Relaxed structures: Co2AlSi2

In Co2AlSi2, one Al atom in 9 was replaced by Cd or In. All runs used one cell of 45 atoms, in which the atoms and the lattice relaxed.

Co2AlSi2 (P-3m1), relaxed in GAM (VASP):
{"group": "P-3m1", "cell": {"a": 3.864, "c": 4.596}, "sites": [["Al", "1a", 0, 0, 0], ["Co", "2d", "1/3", "2/3", 0.1601], ["Si", "2d", "1/3", "2/3", 0.6497]]}

Co2AlSi2 (P-3m1), relaxed in r2SCAN+rVV10+SOC (our DFT code):
{"group": "P-3m1", "cell": {"a": 3.885, "c": 4.579}, "sites": [["Al", "1a", 0, 0, 0], ["Co", "2d", "1/3", "2/3", 0.8383], ["Si", "2d", "1/3", "2/3", 0.3484]]}

Cd substituting for Al in Co2AlSi2 (P-3m1), 1 in 9, relaxed in r2SCAN (our DFT code):
{"group": "R-3m", "cell": {"a": 11.762, "c": 13.752}, "sites": [["Al", "6c", 0, 0, 0.3315], ["Al", "18f", 0, 0.3352, 0], ["Cd", "3a", 0, 0, 0], ["Co", "18h", 0.103, 0.5515, 0.6124], ["Co", "18h", 0.1104, 0.2207, 0.6125], ["Co", "18h", 0.1108, 0.2216, 0.2792], ["Si", "18h", 0.1054, 0.5527, 0.783], ["Si", "18h", 0.1103, 0.2206, 0.449], ["Si", "18h", 0.1108, 0.5554, 0.4495]]}

Cd substituting for Al in Co2AlSi2 (P-3m1), 1 in 9, relaxed in PBEsol (our DFT code):
{"group": "R-3m", "cell": {"a": 11.763, "c": 13.744}, "sites": [["Al", "6c", 0, 0, 0.3317], ["Al", "18f", 0, 0.3352, 0], ["Cd", "3a", 0, 0, 0], ["Co", "18h", 0.1029, 0.5515, 0.6125], ["Co", "18h", 0.1104, 0.2208, 0.6126], ["Co", "18h", 0.1108, 0.2216, 0.2792], ["Si", "18h", 0.1061, 0.553, 0.7828], ["Si", "18h", 0.1103, 0.2207, 0.449], ["Si", "18h", 0.111, 0.5555, 0.4495]]}

Cd substituting for Al in Co2AlSi2 (P-3m1), 1 in 9, relaxed in GAM (VASP):
{"group": "R-3m", "cell": {"a": 11.676, "c": 13.796}, "sites": [["Al", "6c", 0, 0, 0.3321], ["Al", "18f", 0, 0.335, 0], ["Cd", "3a", 0, 0, 0], ["Co", "18h", 0.1029, 0.5514, 0.6124], ["Co", "18h", 0.1103, 0.2206, 0.6132], ["Co", "18h", 0.1109, 0.2219, 0.2797], ["Si", "18h", 0.1061, 0.5531, 0.7834], ["Si", "18h", 0.1105, 0.221, 0.7835], ["Si", "18h", 0.1107, 0.2213, 0.4498]]}

Cd substituting for Al in Co2AlSi2 (P-3m1), 1 in 9, relaxed in r2SCAN+rVV10+SOC (our DFT code):
{"group": "R-3m", "cell": {"a": 11.736, "c": 13.737}, "sites": [["Al", "6c", 0, 0, 0.3315], ["Al", "18f", 0, 0.3352, 0], ["Cd", "3a", 0, 0, 0], ["Co", "18h", 0.1032, 0.5516, 0.6125], ["Co", "18h", 0.1103, 0.2207, 0.6125], ["Co", "18h", 0.1108, 0.2216, 0.2792], ["Si", "18h", 0.1055, 0.5528, 0.7831], ["Si", "18h", 0.1103, 0.2207, 0.4491], ["Si", "18h", 0.1109, 0.5554, 0.4496]]}

Cd substituting for Al in Co2AlSi2 (P-3m1), 1 in 9, relaxed in HSE06 (our DFT code):
{"group": "R-3m", "cell": {"a": 11.723, "c": 13.664}, "sites": [["Al", "6c", 0, 0, 0.3313], ["Al", "18f", 0, 0.3354, 0], ["Cd", "3a", 0, 0, 0], ["Co", "18h", 0.1023, 0.5511, 0.6127], ["Co", "18h", 0.1104, 0.2207, 0.6125], ["Co", "18h", 0.1106, 0.2213, 0.2796], ["Si", "18h", 0.1052, 0.5526, 0.7832], ["Si", "18h", 0.1101, 0.2202, 0.449], ["Si", "18h", 0.1105, 0.5553, 0.4495]]}

In substituting for Al in Co2AlSi2 (P-3m1), 1 in 9, relaxed in r2SCAN (our DFT code):
{"group": "R-3m", "cell": {"a": 11.771, "c": 13.749}, "sites": [["Al", "6c", 0, 0, 0.3311], ["Al", "18f", 0, 0.3351, 0], ["Co", "18h", 0.1033, 0.5517, 0.6126], ["Co", "18h", 0.1103, 0.2207, 0.6126], ["Co", "18h", 0.111, 0.2219, 0.2793], ["In", "3a", 0, 0, 0], ["Si", "18h", 0.1034, 0.5517, 0.7835], ["Si", "18h", 0.1099, 0.2199, 0.4489], ["Si", "18h", 0.1109, 0.2218, 0.783]]}

In substituting for Al in Co2AlSi2 (P-3m1), 1 in 9, relaxed in PBEsol (our DFT code):
{"group": "R-3m", "cell": {"a": 11.774, "c": 13.741}, "sites": [["Al", "6c", 0, 0, 0.3312], ["Al", "18f", 0, 0.3351, 0], ["Co", "18h", 0.1033, 0.5517, 0.6127], ["Co", "18h", 0.1103, 0.2207, 0.6127], ["Co", "18h", 0.111, 0.222, 0.2793], ["In", "3a", 0, 0, 0], ["Si", "18h", 0.1037, 0.5518, 0.7834], ["Si", "18h", 0.1099, 0.2199, 0.4488], ["Si", "18h", 0.1108, 0.2216, 0.783]]}

In substituting for Al in Co2AlSi2 (P-3m1), 1 in 9, relaxed in GAM (VASP):
{"group": "R-3m", "cell": {"a": 11.678, "c": 13.792}, "sites": [["Al", "6c", 0, 0, 0.332], ["Al", "18f", 0, 0.3349, 0], ["Co", "18h", 0.1035, 0.5518, 0.6126], ["Co", "18h", 0.1104, 0.2207, 0.6133], ["Co", "18h", 0.1111, 0.2222, 0.2798], ["In", "3a", 0, 0, 0], ["Si", "18h", 0.105, 0.5525, 0.7837], ["Si", "18h", 0.1102, 0.2205, 0.7836], ["Si", "18h", 0.1104, 0.2209, 0.4497]]}

In substituting for Al in Co2AlSi2 (P-3m1), 1 in 9, relaxed in r2SCAN+rVV10+SOC (our DFT code):
{"group": "R-3m", "cell": {"a": 11.743, "c": 13.736}, "sites": [["Al", "6c", 0, 0, 0.3311], ["Al", "18f", 0, 0.3351, 0], ["Co", "18h", 0.1035, 0.5518, 0.6126], ["Co", "18h", 0.1104, 0.2207, 0.6126], ["Co", "18h", 0.111, 0.2219, 0.2793], ["In", "3a", 0, 0, 0], ["Si", "18h", 0.1035, 0.5518, 0.7836], ["Si", "18h", 0.11, 0.22, 0.4489], ["Si", "18h", 0.1109, 0.2217, 0.783]]}

In substituting for Al in Co2AlSi2 (P-3m1), 1 in 9, relaxed in HSE06 (our DFT code):
{"group": "R-3m", "cell": {"a": 11.731, "c": 13.657}, "sites": [["Al", "6c", 0, 0, 0.3308], ["Al", "18f", 0, 0.3353, 0], ["Co", "18h", 0.1027, 0.5514, 0.6131], ["Co", "18h", 0.1103, 0.2206, 0.6128], ["Co", "18h", 0.1109, 0.2218, 0.2796], ["In", "3a", 0, 0, 0], ["Si", "18h", 0.1031, 0.5515, 0.7837], ["Si", "18h", 0.1097, 0.2194, 0.4489], ["Si", "18h", 0.111, 0.2219, 0.7831]]}
